Relaxed structures: SrPdMnGe2

In SrPdMnGe2, a fraction x of the Ge atoms was replaced by Si. Every composition used one cell of 10 atoms with 4 of these sites, and the atoms and the lattice relaxed.

SrPdMnGe2 (F222), spin-polarized, relaxed in PBEsol:
{"group": "F222", "cell": {"a": 6.014, "b": 6.02, "c": 10.511}, "sites": [["Ge", "8g", 0, 0, 0.3731], ["Mn", "4c", 0.25, 0.25, 0.25], ["Pd", "4d", 0.25, 0.25, 0.75], ["Sr", "4a", 0, 0, 0]]}

SrPdMnGe2 (F222), spin-polarized, relaxed in r2SCAN:
{"group": "F222", "cell": {"a": 6.108, "b": 6.119, "c": 10.672}, "sites": [["Ge", "8g", 0, 0, 0.376], ["Mn", "4d", 0.25, 0.25, 0.75], ["Pd", "4c", 0.25, 0.25, 0.25], ["Sr", "4a", 0, 0, 0]]}

SrPdMnGe2 (F222), spin-polarized, relaxed in HISS (doubtful):
{"group": "F222", "cell": {"a": 6.098, "b": 6.112, "c": 10.898}, "sites": [["Ge", "8g", 0, 0, 0.3851], ["Mn", "4d", 0.25, 0.25, 0.75], ["Pd", "4c", 0.25, 0.25, 0.25], ["Sr", "4a", 0, 0, 0]]}

SrPdMnGe2 (F222), spin-polarized, relaxed in HSE06 (doubtful):
{"group": "F222", "cell": {"a": 6.115, "b": 6.128, "c": 10.843}, "sites": [["Ge", "8g", 0, 0, 0.3817], ["Mn", "4d", 0.25, 0.25, 0.75], ["Pd", "4c", 0.25, 0.25, 0.25], ["Sr", "4a", 0, 0, 0]]}

Sr2Pd2Mn2SiGe3 (C2), spin-polarized, relaxed in r2SCAN:
{"group": "C2", "cell": {"a": 6.084, "b": 10.564, "c": 6.105, "beta": 90.33}, "sites": [["Ge", "2a", 0, 0.382, 0], ["Ge", "2b", 0, 0.1253, 0.5], ["Ge", "2b", 0, 0.8742, 0.5], ["Mn", "4c", 0.2497, 0.7492, 0.7552], ["Pd", "4c", 0.2441, 0.7474, 0.2409], ["Si", "2a", 0, 0.6259, 0], ["Sr", "2a", 0, 0.9997, 0], ["Sr", "2b", 0, 0.4999, 0.5]]}

Sr2Pd2Mn2SiGe3 (C2), spin-polarized, relaxed in HISS (doubtful):
{"group": "C2", "cell": {"a": 6.083, "b": 10.792, "c": 6.1, "beta": 90.48}, "sites": [["Ge", "2a", 0, 0.3908, 0], ["Ge", "2b", 0, 0.1157, 0.5], ["Ge", "2b", 0, 0.8829, 0.5], ["Mn", "4c", 0.2478, 0.2497, 0.2458], ["Pd", "4c", 0.2419, 0.7469, 0.2395], ["Si", "2a", 0, 0.6174, 0], ["Sr", "2a", 0, 0.9993, 0], ["Sr", "2b", 0, 0.5007, 0.5]]}

Sr2Pd2Mn2SiGe3 (C2), spin-polarized, relaxed in HSE06 (doubtful):
{"group": "C2", "cell": {"a": 6.102, "b": 10.696, "c": 6.123, "beta": 90.42}, "sites": [["Ge", "2a", 0, 0.3877, 0], ["Ge", "2b", 0, 0.1192, 0.5], ["Ge", "2b", 0, 0.879, 0.5], ["Mn", "4c", 0.2483, 0.2494, 0.2447], ["Pd", "4c", 0.2433, 0.7472, 0.2402], ["Si", "2a", 0, 0.621, 0], ["Sr", "2a", 0, 0.9992, 0], ["Sr", "2b", 0, 0.5007, 0.5]]}

SrPdMnSiGe (C2), spin-polarized, relaxed in PBEsol:
{"group": "C2", "cell": {"a": 5.934, "b": 10.359, "c": 4.192, "beta": 134.62}, "sites": [["Ge", "2a", 0, 0.377, 0], ["Mn", "2b", 0, 0.2479, 0.5], ["Pd", "2b", 0, 0.7455, 0.5], ["Si", "2a", 0, 0.63, 0], ["Sr", "2a", 0, 0.9996, 0]]}

SrPdMnSiGe (C2), spin-polarized, relaxed in r2SCAN:
{"group": "C2", "cell": {"a": 6.06, "b": 10.481, "c": 4.261, "beta": 134.56}, "sites": [["Ge", "2a", 0, 0.6197, 0], ["Mn", "2b", 0, 0.7518, 0.5], ["Pd", "2b", 0, 0.2548, 0.5], ["Si", "2a", 0, 0.373, 0], ["Sr", "2a", 0, 0.0007, 0]]}

SrPdMnSiGe (C2), spin-polarized, relaxed in HISS (doubtful):
{"group": "C2", "cell": {"a": 6.056, "b": 10.713, "c": 4.25, "beta": 134.43}, "sites": [["Ge", "2a", 0, 0.6109, 0], ["Mn", "2b", 0, 0.7509, 0.5], ["Pd", "2b", 0, 0.2555, 0.5], ["Si", "2a", 0, 0.3825, 0], ["Sr", "2a", 0, 0.0003, 0]]}

SrPdMnSiGe (C2), spin-polarized, relaxed in HSE06 (doubtful):
{"group": "C2", "cell": {"a": 6.081, "b": 10.591, "c": 4.269, "beta": 134.45}, "sites": [["Ge", "2a", 0, 0.6145, 0], ["Mn", "2b", 0, 0.7516, 0.5], ["Pd", "2b", 0, 0.255, 0.5], ["Si", "2a", 0, 0.3785, 0], ["Sr", "2a", 0, 0.0004, 0]]}

Sr2Pd2Mn2Si3Ge (C2), spin-polarized, relaxed in r2SCAN (doubtful):
{"group": "C2", "cell": {"a": 6.039, "b": 10.38, "c": 6.055, "beta": 90.42}, "sites": [["Ge", "2a", 0, 0.3794, 0], ["Mn", "4c", 0.2498, 0.749, 0.7457], ["Pd", "4c", 0.2448, 0.7477, 0.2578], ["Si", "2a", 0, 0.6288, 0], ["Si", "2b", 0, 0.1211, 0.5], ["Si", "2b", 0, 0.8779, 0.5], ["Sr", "2a", 0, 0.9997, 0], ["Sr", "2b", 0, 0.4995, 0.5]]}

Sr2Pd2Mn2Si3Ge (C2), spin-polarized, relaxed in HISS (doubtful):
{"group": "C2", "cell": {"a": 6.041, "b": 10.598, "c": 6.061, "beta": 90.51}, "sites": [["Ge", "2a", 0, 0.3892, 0], ["Mn", "4c", 0.2478, 0.2494, 0.2533], ["Pd", "4c", 0.2432, 0.7475, 0.2585], ["Si", "2a", 0, 0.6195, 0], ["Si", "2b", 0, 0.1119, 0.5], ["Si", "2b", 0, 0.8861, 0.5], ["Sr", "2a", 0, 0.9992, 0], ["Sr", "2b", 0, 0.5003, 0.5]]}

Sr2Pd2Mn2Si3Ge (C2), spin-polarized, relaxed in HSE06 (doubtful):
{"group": "C2", "cell": {"a": 6.06, "b": 10.488, "c": 6.082, "beta": 90.5}, "sites": [["Ge", "2a", 0, 0.385, 0], ["Mn", "4c", 0.249, 0.2491, 0.2544], ["Pd", "4c", 0.244, 0.7477, 0.2584], ["Si", "2a", 0, 0.6236, 0], ["Si", "2b", 0, 0.1154, 0.5], ["Si", "2b", 0, 0.8831, 0.5], ["Sr", "2a", 0, 0.9994, 0], ["Sr", "2b", 0, 0.5, 0.5]]}

SrPdMnSi2 (F222), spin-polarized, relaxed in PBEsol:
{"group": "F222", "cell": {"a": 5.869, "b": 5.883, "c": 10.217}, "sites": [["Mn", "4c", 0.25, 0.25, 0.25], ["Pd", "4d", 0.25, 0.25, 0.75], ["Si", "8g", 0, 0, 0.3735], ["Sr", "4a", 0, 0, 0]]}

SrPdMnSi2 (F222), spin-polarized, relaxed in r2SCAN (doubtful):
{"group": "F222", "cell": {"a": 6.018, "b": 6.025, "c": 10.295}, "sites": [["Mn", "4d", 0.25, 0.25, 0.75], ["Pd", "4c", 0.25, 0.25, 0.25], ["Si", "8g", 0, 0, 0.3772], ["Sr", "4a", 0, 0, 0]]}
